Relaxed structures: TiVAl2

One point defect at a time was put into TiVAl2: Al vacancy; Ti-on-V antisite. The perfect cell has 36 atoms. Its lattice was held, and the atoms relaxed.

TiVAl2 (I4/mmm), relaxed in PBEsol:
{"group": "I4/mmm", "cell": {"a": 3.853, "c": 7.97}, "sites": [["Al", "4d", 0, 0.5, 0.25], ["Ti", "2a", 0, 0, 0], ["V", "2b", 0, 0, 0.5]]}

TiVAl2 (I4/mmm), relaxed in r2SCAN+rVV10:
{"group": "I4/mmm", "cell": {"a": 3.867, "c": 7.993}, "sites": [["Al", "4d", 0, 0.5, 0.25], ["Ti", "2a", 0, 0, 0], ["V", "2b", 0, 0, 0.5]]}

A neutral Al vacancy in TiVAl2 (I4/mmm), 36-atom cell, relaxed in r2SCAN:
{"group": "I-4m2", "cell": {"a": 11.62, "c": 8.008}, "sites": [["Al", "2a", 0, 0, 0], ["Al", "8g", 0.1663, 0.1663, 0], ["Al", "8g", 0.1664, 0.1664, 0.5], ["Al", "8i", 0, 0.3321, 0.0019], ["Al", "8i", 0, 0.3334, 0.4991], ["Ti", "2c", 0, 0.5, 0.25], ["Ti", "8h", 0.1662, 0.3338, 0.75], ["Ti", "8i", 0, 0.163, 0.2566], ["V", "2d", 0, 0.5, 0.75], ["V", "8h", 0.1668, 0.3332, 0.25], ["V", "8i", 0, 0.17, 0.7488]]}

A neutral Al vacancy in TiVAl2 (I4/mmm), 36-atom cell, relaxed in PBEsol:
{"group": "I-4m2", "cell": {"a": 11.558, "c": 7.97}, "sites": [["Al", "2b", 0, 0, 0.5], ["Al", "8g", 0.166, 0.834, 0], ["Al", "8g", 0.1661, 0.1661, 0.5], ["Al", "8i", 0, 0.3318, 0.502], ["Al", "8i", 0, 0.3334, 0.9991], ["Ti", "2d", 0, 0.5, 0.75], ["Ti", "8h", 0.1663, 0.3337, 0.25], ["Ti", "8i", 0, 0.1624, 0.7577], ["V", "2c", 0, 0.5, 0.25], ["V", "8h", 0.1669, 0.3331, 0.75], ["V", "8i", 0, 0.17, 0.2487]]}

A neutral Al vacancy in TiVAl2 (I4/mmm), 36-atom cell, relaxed in r2SCAN+rVV10:
{"group": "I-4m2", "cell": {"a": 11.602, "c": 7.993}, "sites": [["Al", "2a", 0, 0, 0], ["Al", "8g", 0.1663, 0.1663, 0], ["Al", "8g", 0.1663, 0.1663, 0.5], ["Al", "8i", 0, 0.3321, 0.0018], ["Al", "8i", 0, 0.3335, 0.4991], ["Ti", "2c", 0, 0.5, 0.25], ["Ti", "8h", 0.1662, 0.3338, 0.75], ["Ti", "8i", 0, 0.1631, 0.2566], ["V", "2d", 0, 0.5, 0.75], ["V", "8h", 0.1668, 0.3332, 0.25], ["V", "8i", 0, 0.1699, 0.7487]]}

A neutral Ti-on-V antisite in TiVAl2 (I4/mmm), 36-atom cell, relaxed in r2SCAN:
{"group": "I4/mmm", "cell": {"a": 11.62, "c": 8.008}, "sites": [["Al", "4d", 0, 0.5, 0.25], ["Al", "16k", 0.1662, 0.3338, 0.25], ["Al", "16n", 0, 0.168, 0.2488], ["Ti", "2a", 0, 0, 0], ["Ti", "2b", 0, 0, 0.5], ["Ti", "8h", 0.169, 0.169, 0.5], ["Ti", "8i", 0, 0.3339, 0], ["V", "8h", 0.1672, 0.1672, 0], ["V", "8j", 0, 0.3333, 0.5]]}

A neutral Ti-on-V antisite in TiVAl2 (I4/mmm), 36-atom cell, relaxed in PBEsol:
{"group": "I4/mmm", "cell": {"a": 11.558, "c": 7.97}, "sites": [["Al", "4d", 0, 0.5, 0.25], ["Al", "16k", 0.1662, 0.3338, 0.25], ["Al", "16n", 0, 0.168, 0.2487], ["Ti", "2a", 0, 0, 0], ["Ti", "2b", 0, 0, 0.5], ["Ti", "8h", 0.169, 0.169, 0.5], ["Ti", "8i", 0, 0.3339, 0], ["V", "8h", 0.1672, 0.1672, 0], ["V", "8j", 0, 0.3331, 0.5]]}

A neutral Ti-on-V antisite in TiVAl2 (I4/mmm), 36-atom cell, relaxed in r2SCAN+rVV10:
{"group": "I4/mmm", "cell": {"a": 11.602, "c": 7.993}, "sites": [["Al", "4d", 0, 0.5, 0.25], ["Al", "16k", 0.1662, 0.3338, 0.25], ["Al", "16n", 0, 0.168, 0.2488], ["Ti", "2a", 0, 0, 0], ["Ti", "2b", 0, 0, 0.5], ["Ti", "8h", 0.1691, 0.1691, 0.5], ["Ti", "8i", 0, 0.3339, 0], ["V", "8h", 0.1672, 0.1672, 0], ["V", "8j", 0, 0.3332, 0.5]]}
